TiFeO3 (R-3c)

TiFeO3 was derived from LaFeO3 (R-3c) by replacing La by Ti.

Method
The geometry is from PBEsol (GPAW, 800 eV cutoff) under symmetry constraints. Single-point runs followed with LDA (VASP). Values from the machine-learned potential MACE-MPA-0 and r2SCAN (VASP) follow a separate relaxation.

Computing times, on virtual CPUs of a shared Intel Xeon server
Method | k-points | One run
PBEsol (GPAW) | 8×8×8 | 3.7 min on 8 CPUs
LDA (VASP) | 8×8×8 | not given
r2SCAN (VASP) | 8×8×8 | not given
HSE06 (VASP) | 4×4×4 | not given
MACE-MPA-0 | n/a | under 1 s on 1 CPU
PBEsol+DMFT (w2dynamics) | 10×10×10 | not given
One run is the wall time to compute the 10-atom cell from scratch, at fixed geometry with those k-points, plus any analysis of its bands, orbitals and charges, which differs between methods. DMFT's k-points and times are for primitive cells, which can have fewer atoms, and one run covers its bands and all the iterations of its loop.

A machine-learned potential finds that this structure, once disturbed, distorts and gains at least 233 meV per atom. PBEsol often misses the gap of magnetic compounds like this one. The density of states is a broadened average over interpolated bands, and can be 20% or more from the value at the Fermi level itself. Bulk TiFeO3 was computed with parallel spins. At its relaxed geometry under PBEsol, one antiparallel start ends about 150 meV per magnetic atom lower, so the moment, gap and stability given are not the ground state's.

Structure
Trigonal, R-3c (No. 167, hexagonal axes), with a = 5.367 Å, c = 12.381 Å
O 18e (0, 0.3425, 1/4)
Fe 6b (0, 0, 0)
Ti 6a (0, 0, 1/4)

Properties
Formation energy (eV/atom): PBEsol gives −1.929, r2SCAN gives −2.272
Spin moment per atom (μB): PBEsol gives 0.80, r2SCAN gives 0.80, LDA gives 0.76
Volume per atom (Å³): PBEsol gives 10.29, MACE-MPA-0 gives 11.40, r2SCAN gives 10.52
Density of states at E_F (states/eV per atom): PBEsol gives 0.48, r2SCAN gives 0.06, LDA gives 0.95

It has no band gap in PBEsol, and the states at the Fermi level are mainly Fe d. Dynamical mean-field theory (PBEsol+DMFT in w2dynamics; U = 7.2 eV and J = 0.82 eV on Fe d; U = 4.6 eV and J = 0.57 eV on Ti d; a static U of 8 eV on O p) describes the paramagnet at 600 K. Such results depend on U and J, and a gap is typically 0.6 eV off. The paramagnet is an insulator, whose states are 92% Fe and Ti d just below the gap and 92% just above. It has a gap of about 1.2 eV and unscreened d moments of up to 3.8 μB.

Experiment
A sample of this composition has been made, with a cell that fits R-3 (quoted by Iida et al., 2022).

Stability
At 0 K, MACE-MPA-0 finds it unstable against strain.